Relaxed structures: Ag

Biaxial strain was applied to pure Ag in the (111) plane. Positive strain is tensile. The atoms and the rest of the lattice relaxed, so that the only stress is the imposed one.

Ag (Fm-3m), relaxed in PBEsol+D3(BJ) (GPAW):
{"group": "Fm-3m", "cell": {"a": 3.994}, "sites": [["Ag", "4a", 0, 0, 0]]}

Ag (Fm-3m), relaxed in MS-PBEl (VASP):
{"group": "Fm-3m", "cell": {"a": 4.096}, "sites": [["Ag", "4a", 0, 0, 0]]}

Ag (Fm-3m), relaxed in LAK (VASP):
{"group": "Fm-3m", "cell": {"a": 4.261}, "sites": [["Ag", "4a", 0, 0, 0]]}

Ag (Fm-3m), relaxed in LDA (CP2K):
{"group": "Fm-3m", "cell": {"a": 4.026}, "sites": [["Ag", "4a", 0, 0, 0]]}

Ag (Fm-3m), -1.5% biaxial strain in the (111) plane, relaxed in PBEsol+D3(BJ) (GPAW) (doubtful: the k-mesh, or the interpolation on it, may be too coarse):
{"group": "R-3m", "cell": {"a": 2.782, "c": 7.0}, "sites": [["Ag", "3a", 0, 0, 0]]}

Ag (Fm-3m), -1.5% biaxial strain in the (111) plane, relaxed in MS-PBEl (VASP) (doubtful: the k-mesh, or the interpolation on it, may be too coarse):
{"group": "R-3m", "cell": {"a": 2.853, "c": 7.175}, "sites": [["Ag", "3a", 0, 0, 0]]}

Ag (Fm-3m), -1.5% biaxial strain in the (111) plane, relaxed in HSE06 (our DFT code) (doubtful: the k-mesh, or the interpolation on it, may be too coarse):
{"group": "R-3m", "cell": {"a": 2.882, "c": 7.313}, "sites": [["Ag", "3a", 0, 0, 0]]}

Ag (Fm-3m), -1.5% biaxial strain in the (111) plane, relaxed in LDA (CP2K) (doubtful: the k-mesh, or the interpolation on it, may be too coarse):
{"group": "R-3m", "cell": {"a": 2.804, "c": 7.06}, "sites": [["Ag", "3a", 0, 0, 0]]}

Ag (Fm-3m), -0.75% biaxial strain in the (111) plane, relaxed in r2SCAN (our DFT code) (doubtful: the k-mesh, or the interpolation on it, may be too coarse):
{"group": "R-3m", "cell": {"a": 2.88, "c": 7.156}, "sites": [["Ag", "3a", 0, 0, 0]]}

Ag (Fm-3m), -0.75% biaxial strain in the (111) plane, relaxed in PBEsol (VASP) (doubtful: the k-mesh, or the interpolation on it, may be too coarse):
{"group": "R-3m", "cell": {"a": 2.844, "c": 7.064}, "sites": [["Ag", "3a", 0, 0, 0]]}

Ag (Fm-3m), -0.75% biaxial strain in the (111) plane, relaxed in PBEsol+D3(BJ) (GPAW) (doubtful: the k-mesh, or the interpolation on it, may be too coarse):
{"group": "R-3m", "cell": {"a": 2.803, "c": 6.958}, "sites": [["Ag", "3a", 0, 0, 0]]}

Ag (Fm-3m), -0.75% biaxial strain in the (111) plane, relaxed in MS-PBEl (VASP) (doubtful: the k-mesh, or the interpolation on it, may be too coarse):
{"group": "R-3m", "cell": {"a": 2.874, "c": 7.136}, "sites": [["Ag", "3a", 0, 0, 0]]}

Ag (Fm-3m), -0.75% biaxial strain in the (111) plane, relaxed in LAK (VASP) (doubtful: the k-mesh, or the interpolation on it, may be too coarse):
{"group": "R-3m", "cell": {"a": 2.99, "c": 7.419}, "sites": [["Ag", "3a", 0, 0, 0]]}

Ag (Fm-3m), -0.75% biaxial strain in the (111) plane, relaxed in HSE06 (our DFT code) (doubtful: the k-mesh, or the interpolation on it, may be too coarse):
{"group": "R-3m", "cell": {"a": 2.904, "c": 7.257}, "sites": [["Ag", "3a", 0, 0, 0]]}

Ag (Fm-3m), -0.75% biaxial strain in the (111) plane, relaxed in LDA (CP2K) (doubtful: the k-mesh, or the interpolation on it, may be too coarse):
{"group": "R-3m", "cell": {"a": 2.825, "c": 7.017}, "sites": [["Ag", "3a", 0, 0, 0]]}

Ag (Fm-3m), +0.75% biaxial strain in the (111) plane, relaxed in r2SCAN (our DFT code) (doubtful: the k-mesh, or the interpolation on it, may be too coarse):
{"group": "R-3m", "cell": {"a": 2.924, "c": 7.061}, "sites": [["Ag", "3a", 0, 0, 0]]}

Ag (Fm-3m), +0.75% biaxial strain in the (111) plane, relaxed in PBEsol (VASP) (doubtful: the k-mesh, or the interpolation on it, may be too coarse):
{"group": "R-3m", "cell": {"a": 2.887, "c": 6.974}, "sites": [["Ag", "3a", 0, 0, 0]]}

Ag (Fm-3m), +0.75% biaxial strain in the (111) plane, relaxed in PBEsol+D3(BJ) (GPAW) (doubtful: the k-mesh, or the interpolation on it, may be too coarse):
{"group": "R-3m", "cell": {"a": 2.845, "c": 6.876}, "sites": [["Ag", "3a", 0, 0, 0]]}

Ag (Fm-3m), +0.75% biaxial strain in the (111) plane, relaxed in MS-PBEl (VASP) (doubtful: the k-mesh, or the interpolation on it, may be too coarse):
{"group": "R-3m", "cell": {"a": 2.918, "c": 7.049}, "sites": [["Ag", "3a", 0, 0, 0]]}

Ag (Fm-3m), +0.75% biaxial strain in the (111) plane, relaxed in LAK (VASP) (doubtful: the k-mesh, or the interpolation on it, may be too coarse):
{"group": "R-3m", "cell": {"a": 3.035, "c": 7.338}, "sites": [["Ag", "3a", 0, 0, 0]]}

Ag (Fm-3m), +0.75% biaxial strain in the (111) plane, relaxed in HSE06 (our DFT code) (doubtful: the k-mesh, or the interpolation on it, may be too coarse):
{"group": "R-3m", "cell": {"a": 2.948, "c": 7.083}, "sites": [["Ag", "3a", 0, 0, 0]]}

Ag (Fm-3m), +0.75% biaxial strain in the (111) plane, relaxed in LDA (CP2K) (doubtful: the k-mesh, or the interpolation on it, may be too coarse):
{"group": "R-3m", "cell": {"a": 2.868, "c": 6.929}, "sites": [["Ag", "3a", 0, 0, 0]]}

Ag (Fm-3m), +1.5% biaxial strain in the (111) plane, relaxed in PBEsol+D3(BJ) (GPAW) (doubtful: the k-mesh, or the interpolation on it, may be too coarse):
{"group": "R-3m", "cell": {"a": 2.866, "c": 6.834}, "sites": [["Ag", "3a", 0, 0, 0]]}

Ag (Fm-3m), +1.5% biaxial strain in the (111) plane, relaxed in MS-PBEl (VASP) (doubtful: the k-mesh, or the interpolation on it, may be too coarse):
{"group": "R-3m", "cell": {"a": 2.939, "c": 7.007}, "sites": [["Ag", "3a", 0, 0, 0]]}

Ag (Fm-3m), +1.5% biaxial strain in the (111) plane, relaxed in HSE06 (our DFT code) (doubtful: the k-mesh, or the interpolation on it, may be too coarse):
{"group": "R-3m", "cell": {"a": 2.97, "c": 7.032}, "sites": [["Ag", "3a", 0, 0, 0]]}

Ag (Fm-3m), +1.5% biaxial strain in the (111) plane, relaxed in LDA (CP2K) (doubtful: the k-mesh, or the interpolation on it, may be too coarse):
{"group": "R-3m", "cell": {"a": 2.889, "c": 6.885}, "sites": [["Ag", "3a", 0, 0, 0]]}

Ag (Fm-3m), +1.5% biaxial strain in the (111) plane, other dimensions held, relaxed in r2SCAN (our DFT code):
{"group": "R-3m", "cell": {"a": 2.946, "c": 7.109}, "sites": [["Ag", "3a", 0, 0, 0]]}

Ag (Fm-3m), +1.5% biaxial strain in the (111) plane, other dimensions held, relaxed in PBEsol (VASP):
{"group": "R-3m", "cell": {"a": 2.909, "c": 7.019}, "sites": [["Ag", "3a", 0, 0, 0]]}

Ag (Fm-3m), +1.5% biaxial strain in the (111) plane, other dimensions held, relaxed in PBEsol+D3(BJ) (GPAW):
{"group": "R-3m", "cell": {"a": 2.866, "c": 6.917}, "sites": [["Ag", "3a", 0, 0, 0]]}

Ag (Fm-3m), +1.5% biaxial strain in the (111) plane, other dimensions held, relaxed in MS-PBEl (VASP):
{"group": "R-3m", "cell": {"a": 2.939, "c": 7.094}, "sites": [["Ag", "3a", 0, 0, 0]]}

Ag (Fm-3m), +1.5% biaxial strain in the (111) plane, other dimensions held, relaxed in LAK (VASP):
{"group": "R-3m", "cell": {"a": 3.058, "c": 7.38}, "sites": [["Ag", "3a", 0, 0, 0]]}

Ag (Fm-3m), +1.5% biaxial strain in the (111) plane, other dimensions held, relaxed in HSE06 (our DFT code):
{"group": "R-3m", "cell": {"a": 2.97, "c": 7.168}, "sites": [["Ag", "3a", 0, 0, 0]]}

Ag (Fm-3m), +1.5% biaxial strain in the (111) plane, other dimensions held, relaxed in LDA (CP2K):
{"group": "R-3m", "cell": {"a": 2.889, "c": 6.972}, "sites": [["Ag", "3a", 0, 0, 0]]}
